Computed properties of Cr3CoPdNi (P4mm)

Cr3CoPdNi was derived from Fe3CoPdNi (P4mm; itself made from CoFe by substitution) by replacing Fe by Cr.

We optimised the atoms and lattice with plane-wave PBE in VASP, keeping the symmetry. For comparison we relaxed it with the machine-learned potential PET-OMat-S.

Computing times, on virtual CPUs of a shared server
Method | k-points | One run
PBE (VASP) | 13×13×5 | 2.7 min on 6 CPUs
PET-OMat-S | n/a | under 1 s on 1 CPU
One run is the wall time to compute the 6-atom cell from scratch, at fixed geometry with those k-points, plus any analysis of its bands, orbitals and charges, which differs between methods.

A machine-learned potential finds that this structure, once disturbed, distorts and gains at least 150 meV per atom. The spins were started parallel, and another order may lie lower.

The crystal is tetragonal (P4mm). Its primitive cell in POSCAR format:
Cr3CoPdNi
1.0
3.068 0 0
0 3.068 0
0 0 8.0491
Cr Co Ni Pd
3 1 1 1
Direct
0 0 0.9985
0 0 0.3025
0 0 0.6951
0.5 0.5 0.8481
0.5 0.5 0.1573
0.5 0.5 0.4985

At 0 K, PET-OMat-S finds it unstable against strain. In PBE it is unstable against its elements.

Property | Method and value
Formation energy (eV/atom) | PET-OMat-S gives 0.230
Volume per atom (Å³) | PET-OMat-S gives 12.58